Relaxed structures: SrCaAuAl

One point defect at a time was put into SrCaAuAl: Ca vacancy; Al-on-Sr antisite; Ca interstitial. The perfect cell has 24 atoms. Its lattice was held, and the atoms relaxed.

A neutral Ca vacancy in SrCaAuAl (Amm2), 24-atom cell, relaxed in r2SCAN:
{"group": "Imm2", "cell": {"a": 9.074, "b": 13.338, "c": 11.614}, "sites": [["Al", "4c", 0.2445, 0, 0.9638], ["Al", "8e", 0.2466, 0.3233, 0.9499], ["Au", "2a", 0, 0, 0.8414], ["Au", "2b", 0, 0.5, 0.3777], ["Au", "4d", 0, 0.1686, 0.3458], ["Au", "4d", 0, 0.3184, 0.8427], ["Ca", "2a", 0, 0, 0.5273], ["Ca", "4d", 0, 0.1602, 0.0415], ["Ca", "4d", 0, 0.3279, 0.547], ["Sr", "4c", 0.2377, 0.5, 0.7573], ["Sr", "8e", 0.239, 0.343, 0.243]]}

A neutral Ca vacancy in SrCaAuAl (Amm2), 24-atom cell, relaxed in PBEsol:
{"group": "Imm2", "cell": {"a": 8.972, "b": 13.051, "c": 11.561}, "sites": [["Al", "4c", 0.2437, 0, 0.5357], ["Al", "8e", 0.2453, 0.3253, 0.5478], ["Au", "2a", 0, 0, 0.66], ["Au", "2b", 0, 0.5, 0.125], ["Au", "4d", 0, 0.167, 0.1566], ["Au", "4d", 0, 0.3183, 0.6605], ["Ca", "2a", 0, 0, 0.9694], ["Ca", "4d", 0, 0.1608, 0.4569], ["Ca", "4d", 0, 0.3272, 0.9523], ["Sr", "4c", 0.2387, 0.5, 0.7449], ["Sr", "8e", 0.2385, 0.3422, 0.2566]]}

A neutral Al-on-Sr antisite in SrCaAuAl (Amm2), 24-atom cell, relaxed in r2SCAN:
24
Lattice="-9.0736 0 0 4.5368 -6.6692 5.8069 -4.5368 6.6692 5.8069" pbc="T T T"
Al -8.164 0.005 0.296
Ca -6.837 -2.21 2.426
Ca -2.265 -2.232 2.358
Ca -6.837 2.22 2.426
Ca -2.265 2.242 2.358
Al -9.024 0.005 3.1
Al -4.554 0.005 3.356
Au -2.24 0.005 4.483
Au 2.115 -4.345 4.643
Au -6.811 0.005 4.647
Au -6.959 4.355 4.643
Au -2.313 -4.607 4.847
Au -11.387 4.617 4.847
Sr -4.532 -2.379 5.664
Sr -4.532 2.389 5.664
Sr -0.066 -2.062 5.83
Sr -9.14 2.072 5.83
Ca -6.682 0.005 8.196
Ca -2.6 0.005 8.218
Al -4.693 -2.373 9.217
Al -4.693 2.383 9.217
Al -0.143 -1.37 9.721
Al -9.217 1.38 9.721
Sr -4.467 0.005 11.589

A neutral Al-on-Sr antisite in SrCaAuAl (Amm2), 24-atom cell, relaxed in PBEsol:
24
Lattice="-8.9717 0 0 4.4858 -6.5256 5.7805 -4.4858 6.5256 5.7805" pbc="T T T"
Al -8.137 0.005 0.292
Ca -6.739 -2.182 2.419
Ca -2.282 -2.206 2.364
Ca -6.739 2.192 2.419
Ca -2.282 2.215 2.364
Al -8.94 0.005 3.089
Al -4.516 0.005 3.338
Au -2.228 0.005 4.502
Au -6.746 0.005 4.645
Au 2.108 -4.271 4.659
Au -6.864 4.281 4.659
Au -2.283 -4.512 4.827
Au -11.254 4.522 4.827
Sr -4.481 -2.334 5.66
Sr -4.481 2.344 5.66
Sr -0.069 -2.022 5.82
Sr -9.041 2.032 5.82
Ca -6.576 0.005 8.111
Ca -2.569 0.005 8.168
Al -4.622 -2.33 9.174
Al -4.622 2.34 9.174
Al -0.112 -1.378 9.575
Al -9.083 1.388 9.575
Sr -4.418 0.005 11.551

A neutral Ca interstitial in SrCaAuAl (Amm2), 24-atom cell, relaxed in r2SCAN:
25
Lattice="-9.0736 0 0 4.5368 -6.6692 5.8069 -4.5368 6.6692 5.8069" pbc="T T T"
Sr -7.872 -0.751 0.899
Ca -2.116 -1.934 2.39
Ca -2.748 2.549 2.383
Al -9.231 1.098 3.124
Ca -6.49 -2.951 3.222
Al -4.62 -0.172 3.244
Au -6.963 0.178 4.062
Au -2.351 0.292 4.511
Au -11.139 4.285 4.488
Au -6.673 4.663 4.716
Au -2.107 -4.685 4.792
Au 0.847 -4.2 5.357
Sr -4.105 -2.456 5.632
Sr -4.596 2.332 5.585
Ca 3.184 -5.808 5.671
Sr -0.022 -1.409 5.653
Sr -9.162 6.293 5.681
Sr -8.895 2.397 6.031
Ca -1.769 -4.162 7.924
Ca -6.289 -0.331 7.943
Ca -2.462 0.038 8.1
Al -4.759 2.294 8.855
Al -4.304 -2.698 9.026
Al -8.618 1.327 9.166
Al 0.131 -1.438 9.363

A neutral Ca interstitial in SrCaAuAl (Amm2), 24-atom cell, relaxed in PBEsol:
25
Lattice="-8.9717 0 0 4.4858 -6.5256 5.7805 -4.4858 6.5256 5.7805" pbc="T T T"
Sr -7.719 -0.731 0.92
Ca -2.106 -1.858 2.346
Ca -2.749 2.478 2.326
Al -9.146 1.036 3.124
Ca -6.401 -2.884 3.173
Al -4.594 -0.152 3.173
Au -6.895 0.15 4.145
Au -2.353 0.316 4.491
Au -11.026 4.123 4.493
Au -6.603 4.548 4.656
Au -2.053 -4.528 4.915
Au 0.943 -4.121 5.254
Ca 3.251 -5.676 5.639
Sr -4.087 -2.344 5.603
Sr -0.113 -1.435 5.631
Sr -4.573 2.274 5.568
Sr -9.044 6.158 5.616
Sr -8.773 2.318 6.011
Ca -6.247 -0.373 7.816
Ca -1.788 -4.058 7.957
Ca -2.443 0.064 8.1
Al -4.783 2.23 8.812
Al -4.292 -2.657 8.973
Al -8.421 1.374 9.127
Al 0.158 -1.388 9.323
